Relaxed structures: AuO2F

In AuO2F, every Au atom was replaced by Cu or Ag. Each began in the structure of AuO2F, and the atoms and the lattice relaxed within its symmetry.

AuO2F (C2221), relaxed in r2SCAN+D3(BJ) (VASP) (doubtful):
{"group": "C222_1", "cell": {"a": 6.776, "b": 7.618, "c": 4.228}, "sites": [["Au", "4a", 0.2244, 0, 0], ["F", "4b", 0, 0.1268, 0.25], ["O", "8c", 0.0958, 0.3648, 0.7839]]}

AuO2F (C2221), relaxed in rev-vdW-DF2 (VASP):
{"group": "C222_1", "cell": {"a": 6.858, "b": 7.704, "c": 4.281}, "sites": [["Au", "4a", 0.224, 0, 0], ["F", "4b", 0, 0.1261, 0.25], ["O", "8c", 0.0949, 0.3667, 0.7846]]}

AuO2F (C2221), relaxed in SCAN+rVV10 (VASP):
{"group": "C222_1", "cell": {"a": 6.72, "b": 7.595, "c": 4.166}, "sites": [["Au", "4a", 0.2244, 0, 0], ["F", "4b", 0, 0.1272, 0.25], ["O", "8c", 0.0978, 0.364, 0.7842]]}

AuO2F (C2221), relaxed in LDA (SIESTA) (doubtful: it relaxed to a cell whose proportions differ from the given one's by over 8%):
{"group": "C222_1", "cell": {"a": 6.795, "b": 7.05, "c": 4.247}, "sites": [["Au", "4a", 0.2231, 0, 0], ["F", "4b", 0, 0.137, 0.25], ["O", "8c", 0.0939, 0.3603, 0.7873]]}

CuO2F (C2221), relaxed in r2SCAN+D3(BJ) (VASP) (doubtful):
{"group": "C222_1", "cell": {"a": 5.692, "b": 6.283, "c": 4.582}, "sites": [["Cu", "4b", 0, 0.2137, 0.25], ["F", "4a", 0.1243, 0, 0], ["O", "8c", 0.1372, 0.3968, 0.9781]]}

CuO2F (C2221), relaxed in rev-vdW-DF2 (VASP):
{"group": "C222_1", "cell": {"a": 5.868, "b": 6.364, "c": 4.602}, "sites": [["Cu", "4b", 0, 0.2138, 0.75], ["F", "4a", 0.1221, 0, 0.5], ["O", "8c", 0.133, 0.3979, 0.4763]]}

CuO2F (C2221), relaxed in SCAN+rVV10 (VASP):
{"group": "C222_1", "cell": {"a": 5.634, "b": 6.268, "c": 4.57}, "sites": [["Cu", "4b", 0, 0.2141, 0.25], ["F", "4a", 0.1248, 0, 0], ["O", "8c", 0.1385, 0.396, 0.9779]]}

CuO2F (C2221), relaxed in LDA (SIESTA):
{"group": "C222_1", "cell": {"a": 5.369, "b": 6.24, "c": 4.587}, "sites": [["Cu", "4b", 0, 0.2112, 0.25], ["F", "4a", 0.1401, 0, 0], ["O", "8c", 0.1401, 0.3975, 0.9745]]}

AgO2F (C2221), relaxed in r2SCAN+D3(BJ) (VASP) (doubtful):
{"group": "C222_1", "cell": {"a": 6.097, "b": 6.774, "c": 4.899}, "sites": [["Ag", "4b", 0, 0.2175, 0.25], ["F", "4a", 0.1427, 0, 0], ["O", "8c", 0.1412, 0.4061, 0.9724]]}

AgO2F (C2221), relaxed in rev-vdW-DF2 (VASP):
{"group": "C222_1", "cell": {"a": 6.248, "b": 6.864, "c": 4.9}, "sites": [["Ag", "4b", 0, 0.2169, 0.75], ["F", "4a", 0.1404, 0, 0.5], ["O", "8c", 0.1376, 0.4072, 0.4704]]}

AgO2F (C2221), relaxed in SCAN+rVV10 (VASP):
{"group": "C222_1", "cell": {"a": 6.045, "b": 6.74, "c": 4.884}, "sites": [["Ag", "4b", 0, 0.2176, 0.25], ["F", "4a", 0.143, 0, 0], ["O", "8c", 0.1421, 0.4049, 0.9727]]}

AgO2F (C2221), relaxed in LDA (SIESTA):
{"group": "C222_1", "cell": {"a": 5.773, "b": 6.713, "c": 4.902}, "sites": [["Ag", "4b", 0, 0.2134, 0.25], ["F", "4a", 0.162, 0, 0], ["O", "8c", 0.1421, 0.4065, 0.9689]]}

CuO2F (C2221), held on the lattice of AuO2F, relaxed in r2SCAN+D3(BJ) (VASP) (doubtful):
{"group": "C222_1", "cell": {"a": 6.776, "b": 7.616, "c": 4.229}, "sites": [["Cu", "4a", 0.2184, 0, 0], ["F", "4b", 0, 0.0936, 0.25], ["O", "8c", 0.0951, 0.3929, 0.7757]]}

CuO2F (C2221), held on the lattice of AuO2F, relaxed in rev-vdW-DF2 (VASP):
{"group": "C222_1", "cell": {"a": 6.858, "b": 7.703, "c": 4.281}, "sites": [["Cu", "4a", 0.2174, 0, 0], ["F", "4b", 0, 0.0943, 0.25], ["O", "8c", 0.0941, 0.3953, 0.7776]]}

CuO2F (C2221), held on the lattice of AuO2F, relaxed in SCAN+rVV10 (VASP):
{"group": "C222_1", "cell": {"a": 6.72, "b": 7.597, "c": 4.166}, "sites": [["Cu", "4a", 0.2179, 0, 0], ["F", "4b", 0, 0.0962, 0.25], ["O", "8c", 0.0964, 0.3905, 0.7762]]}

CuO2F (C2221), held on the lattice of AuO2F, relaxed in LDA (SIESTA) (doubtful: it relaxed to a cell whose proportions differ from the given one's by over 8%):
{"group": "C222_1", "cell": {"a": 6.796, "b": 7.052, "c": 4.246}, "sites": [["Cu", "4a", 0.2167, 0, 0], ["F", "4b", 0, 0.1005, 0.25], ["O", "8c", 0.0934, 0.392, 0.78]]}
